Relaxed structures: SnO2

In SnO2, one Sn atom in 10 was replaced by Nb or Pd. All runs used one cell of 30 atoms, in which the atoms and the lattice relaxed.

Nb substituting for Sn in SnO2 (I41/amd), 1 in 10, relaxed in PBE (VASP):
{"group": "I-4", "cell": {"a": 9.033, "c": 10.591}, "sites": [["Nb", "2a", 0, 0, 0], ["O", "4e", 0, 0, 0.1976], ["O", "4f", 0, 0.5, 0.0486], ["O", "8g", 0.0917, 0.1906, 0.9508], ["O", "8g", 0.1014, 0.2026, 0.5472], ["O", "8g", 0.1018, 0.6998, 0.2989], ["O", "8g", 0.1025, 0.6986, 0.698], ["Sn", "2c", 0, 0.5, 0.25], ["Sn", "8g", 0.099, 0.2002, 0.7466], ["Sn", "8g", 0.1012, 0.6988, 0.499]]}

Pd substituting for Sn in SnO2 (I41/amd), 1 in 10, relaxed in PBE (VASP):
{"group": "I-4", "cell": {"a": 9.065, "c": 10.263}, "sites": [["O", "4e", 0, 0, 0.1959], ["O", "4f", 0, 0.5, 0.0469], ["O", "8g", 0.0958, 0.7029, 0.2943], ["O", "8g", 0.0972, 0.1988, 0.9591], ["O", "8g", 0.0978, 0.1982, 0.5497], ["O", "8g", 0.1034, 0.6993, 0.7014], ["Pd", "2a", 0, 0, 0], ["Sn", "2c", 0, 0.5, 0.25], ["Sn", "8g", 0.0978, 0.1988, 0.7541], ["Sn", "8g", 0.1004, 0.7009, 0.4973]]}
